Relaxed structures: AgAlGeS4

In AgAlGeS4, every Ge atom was replaced by Si, Ti, Sn or Pb. Each began in the structure of AgAlGeS4, and the atoms and the lattice relaxed within its symmetry.

AgAlGeS4 (C2), relaxed in HSE06 (VASP):
{"group": "C2", "cell": {"a": 8.078, "b": 9.907, "c": 12.66, "beta": 108.55}, "sites": [["Ag", "2a", 0, 0.1594, 0], ["Ag", "4c", 0.1522, 0.155, 0.3503], ["Al", "2a", 0, 0.6838, 0], ["Al", "4c", 0.1481, 0.6739, 0.3242], ["Ge", "2b", 0, 0.4143, 0.5], ["Ge", "4c", 0.1378, 0.9196, 0.8338], ["S", "4c", 0.088, 0.7949, 0.6802], ["S", "4c", 0.0933, 0.0257, 0.1744], ["S", "4c", 0.1081, 0.298, 0.6568], ["S", "4c", 0.1104, 0.5488, 0.1593], ["S", "4c", 0.2178, 0.5287, 0.4693], ["S", "4c", 0.2328, 0.8017, 0.991]]}

AgAlGeS4 (C2), relaxed in PBEsol (GPAW):
{"group": "C2", "cell": {"a": 7.873, "b": 9.951, "c": 12.419, "beta": 108.37}, "sites": [["Ag", "2a", 0, 0.1549, 0], ["Ag", "4c", 0.1531, 0.1554, 0.3471], ["Al", "2a", 0, 0.6848, 0], ["Al", "4c", 0.1494, 0.6747, 0.3263], ["Ge", "2b", 0, 0.4152, 0.5], ["Ge", "4c", 0.1412, 0.9191, 0.8328], ["S", "4c", 0.0896, 0.7982, 0.6725], ["S", "4c", 0.0992, 0.5466, 0.1599], ["S", "4c", 0.1011, 0.0222, 0.1741], ["S", "4c", 0.1044, 0.3001, 0.6626], ["S", "4c", 0.2304, 0.5286, 0.4733], ["S", "4c", 0.2427, 0.8027, 0.9956]]}

AgAlSiS4 (C2), relaxed in PBEsol (GPAW):
{"group": "C2", "cell": {"a": 7.917, "b": 9.564, "c": 12.484, "beta": 108.29}, "sites": [["Ag", "2a", 0, 0.1523, 0], ["Ag", "4c", 0.1483, 0.1535, 0.3463], ["Al", "2a", 0, 0.6882, 0], ["Al", "4c", 0.1471, 0.6771, 0.3257], ["S", "4c", 0.0903, 0.0148, 0.1735], ["S", "4c", 0.0985, 0.8, 0.6805], ["S", "4c", 0.1033, 0.305, 0.6558], ["S", "4c", 0.1096, 0.545, 0.1601], ["S", "4c", 0.2195, 0.5271, 0.474], ["S", "4c", 0.2416, 0.8056, 0.9892], ["Si", "2b", 0, 0.416, 0.5], ["Si", "4c", 0.1446, 0.9187, 0.8333]]}

AgAlSiS4 (C2), relaxed in r2SCAN (VASP):
{"group": "C2", "cell": {"a": 8.022, "b": 9.602, "c": 12.626, "beta": 108.42}, "sites": [["Ag", "2a", 0, 0.1588, 0], ["Ag", "4c", 0.1497, 0.1544, 0.3498], ["Al", "2a", 0, 0.6844, 0], ["Al", "4c", 0.1472, 0.6744, 0.3245], ["S", "4c", 0.0857, 0.0211, 0.1738], ["S", "4c", 0.0945, 0.7976, 0.6854], ["S", "4c", 0.1064, 0.3027, 0.6522], ["S", "4c", 0.1163, 0.5453, 0.1599], ["S", "4c", 0.2119, 0.5265, 0.4711], ["S", "4c", 0.2327, 0.8052, 0.9866], ["Si", "2b", 0, 0.4144, 0.5], ["Si", "4c", 0.1401, 0.9191, 0.8338]]}

AgAlTiS4 (C2), relaxed in PBEsol (GPAW):
{"group": "C2", "cell": {"a": 7.72, "b": 10.424, "c": 12.111, "beta": 108.24}, "sites": [["Ag", "2a", 0, 0.1503, 0], ["Ag", "4c", 0.1533, 0.1526, 0.3431], ["Al", "2a", 0, 0.6913, 0], ["Al", "4c", 0.1502, 0.6771, 0.3267], ["S", "4c", 0.0789, 0.5561, 0.1587], ["S", "4c", 0.0886, 0.7953, 0.6681], ["S", "4c", 0.0902, 0.011, 0.1726], ["S", "4c", 0.1047, 0.2993, 0.6655], ["S", "4c", 0.2346, 0.5306, 0.4718], ["S", "4c", 0.2469, 0.8018, 0.9968], ["Ti", "2b", 0, 0.4173, 0.5], ["Ti", "4c", 0.1649, 0.9217, 0.8307]]}

AgAlTiS4 (C2), relaxed in r2SCAN (VASP):
{"group": "C2", "cell": {"a": 7.855, "b": 10.549, "c": 12.274, "beta": 108.35}, "sites": [["Ag", "2a", 0, 0.1552, 0], ["Ag", "4c", 0.1517, 0.1555, 0.3463], ["Al", "2a", 0, 0.6885, 0], ["Al", "4c", 0.147, 0.675, 0.325], ["S", "4c", 0.0803, 0.0162, 0.1733], ["S", "4c", 0.0839, 0.5575, 0.1582], ["S", "4c", 0.0872, 0.7924, 0.6722], ["S", "4c", 0.1112, 0.2968, 0.662], ["S", "4c", 0.2255, 0.5318, 0.4687], ["S", "4c", 0.2392, 0.8002, 0.9956], ["Ti", "2b", 0, 0.4155, 0.5], ["Ti", "4c", 0.1651, 0.9201, 0.8318]]}

AgAlSnS4 (C2), relaxed in PBEsol (GPAW):
{"group": "C2", "cell": {"a": 7.767, "b": 10.693, "c": 12.289, "beta": 108.35}, "sites": [["Ag", "2a", 0, 0.1771, 0], ["Ag", "4c", 0.1878, 0.1759, 0.3495], ["Al", "2a", 0, 0.6522, 0], ["Al", "4c", 0.1728, 0.6613, 0.3271], ["S", "4c", 0.0489, 0.3002, 0.1757], ["S", "4c", 0.0679, 0.5408, 0.6746], ["S", "4c", 0.0739, 0.7832, 0.1594], ["S", "4c", 0.0853, 0.0395, 0.6593], ["S", "4c", 0.2215, 0.8014, 0.4709], ["S", "4c", 0.2387, 0.5363, 0.9941], ["Sn", "2b", 0, 0.4191, 0.5], ["Sn", "4c", 0.1984, 0.9123, 0.8319]]}

AgAlSnS4 (C2), relaxed in r2SCAN (VASP):
{"group": "C2", "cell": {"a": 7.931, "b": 10.693, "c": 12.49, "beta": 108.39}, "sites": [["Ag", "2a", 0, 0.1745, 0], ["Ag", "4c", 0.192, 0.1763, 0.352], ["Al", "2a", 0, 0.6524, 0], ["Al", "4c", 0.1723, 0.6619, 0.3249], ["S", "4c", 0.0565, 0.2978, 0.1761], ["S", "4c", 0.0603, 0.5425, 0.6703], ["S", "4c", 0.0663, 0.7809, 0.1585], ["S", "4c", 0.0918, 0.0424, 0.6655], ["S", "4c", 0.2278, 0.8008, 0.4671], ["S", "4c", 0.2349, 0.5373, 0.9975], ["Sn", "2b", 0, 0.4196, 0.5], ["Sn", "4c", 0.1999, 0.9119, 0.8327]]}

AgAlPbS4 (C2), relaxed in PBEsol (GPAW):
{"group": "C2", "cell": {"a": 7.617, "b": 11.272, "c": 12.076, "beta": 108.29}, "sites": [["Ag", "2a", 0, 0.1745, 0], ["Ag", "4c", 0.1849, 0.1741, 0.3473], ["Al", "2a", 0, 0.6551, 0], ["Al", "4c", 0.1696, 0.6628, 0.3275], ["Pb", "2b", 0, 0.4176, 0.5], ["Pb", "4c", 0.1995, 0.9153, 0.8314], ["S", "4c", 0.0359, 0.2947, 0.1747], ["S", "4c", 0.0764, 0.5443, 0.6853], ["S", "4c", 0.0826, 0.0443, 0.6479], ["S", "4c", 0.0892, 0.7796, 0.1595], ["S", "4c", 0.205, 0.7961, 0.4719], ["S", "4c", 0.2324, 0.5403, 0.9822]]}

AgAlPbS4 (C2), relaxed in r2SCAN (VASP):
{"group": "C2", "cell": {"a": 7.824, "b": 11.253, "c": 12.339, "beta": 108.27}, "sites": [["Ag", "2a", 0, 0.1725, 0], ["Ag", "4c", 0.1915, 0.1749, 0.3513], ["Al", "2a", 0, 0.6552, 0], ["Al", "4c", 0.169, 0.6633, 0.3245], ["Pb", "2b", 0, 0.418, 0.5], ["Pb", "4c", 0.2054, 0.9145, 0.8324], ["S", "4c", 0.0442, 0.2915, 0.176], ["S", "4c", 0.0676, 0.5464, 0.6789], ["S", "4c", 0.0759, 0.777, 0.1582], ["S", "4c", 0.0901, 0.0477, 0.6571], ["S", "4c", 0.2134, 0.7952, 0.4673], ["S", "4c", 0.2303, 0.5417, 0.9886]]}

AgAlSnS4 (C2), held on the lattice of AgAlGeS4, relaxed in HSE06 (VASP):
{"group": "C2", "cell": {"a": 8.078, "b": 9.908, "c": 12.66, "beta": 108.54}, "sites": [["Ag", "2a", 0, 0.1624, 0], ["Ag", "4c", 0.1621, 0.1574, 0.3541], ["Al", "2a", 0, 0.6809, 0], ["Al", "4c", 0.1528, 0.6713, 0.3239], ["S", "4c", 0.0715, 0.793, 0.6648], ["S", "4c", 0.0893, 0.5462, 0.1585], ["S", "4c", 0.1117, 0.2935, 0.6722], ["S", "4c", 0.1173, 0.0362, 0.1759], ["S", "4c", 0.2357, 0.799, 0.004], ["S", "4c", 0.2402, 0.5274, 0.4669], ["Sn", "2b", 0, 0.4124, 0.5], ["Sn", "4c", 0.1354, 0.9232, 0.8331]]}

AgAlSnS4 (C2), held on the lattice of AgAlGeS4, relaxed in PBEsol (GPAW):
{"group": "C2", "cell": {"a": 7.874, "b": 9.951, "c": 12.419, "beta": 108.36}, "sites": [["Ag", "2a", 0, 0.1575, 0], ["Ag", "4c", 0.1637, 0.1575, 0.3518], ["Al", "2a", 0, 0.6813, 0], ["Al", "4c", 0.1546, 0.6721, 0.3257], ["S", "4c", 0.0717, 0.7965, 0.6572], ["S", "4c", 0.0788, 0.5438, 0.1593], ["S", "4c", 0.1077, 0.2959, 0.6779], ["S", "4c", 0.1272, 0.0326, 0.1757], ["S", "4c", 0.2449, 0.8005, 0.0086], ["S", "4c", 0.2473, 0.0273, 0.5294], ["Sn", "2b", 0, 0.4134, 0.5], ["Sn", "4c", 0.1364, 0.9228, 0.8323]]}

AgAlSnS4 (C2), held on the lattice of AgAlGeS4, relaxed in r2SCAN (VASP):
{"group": "C2", "cell": {"a": 8.01, "b": 9.933, "c": 12.592, "beta": 108.51}, "sites": [["Ag", "2a", 0, 0.1629, 0], ["Ag", "4c", 0.1647, 0.1581, 0.3555], ["Al", "2a", 0, 0.6795, 0], ["Al", "4c", 0.1538, 0.6701, 0.3239], ["S", "4c", 0.0694, 0.7936, 0.6627], ["S", "4c", 0.0856, 0.5445, 0.1585], ["S", "4c", 0.1108, 0.2935, 0.6744], ["S", "4c", 0.1211, 0.0382, 0.1762], ["S", "4c", 0.2369, 0.7996, 0.0058], ["S", "4c", 0.2442, 0.5267, 0.4674], ["Sn", "2b", 0, 0.4118, 0.5], ["Sn", "4c", 0.1339, 0.9235, 0.8331]]}
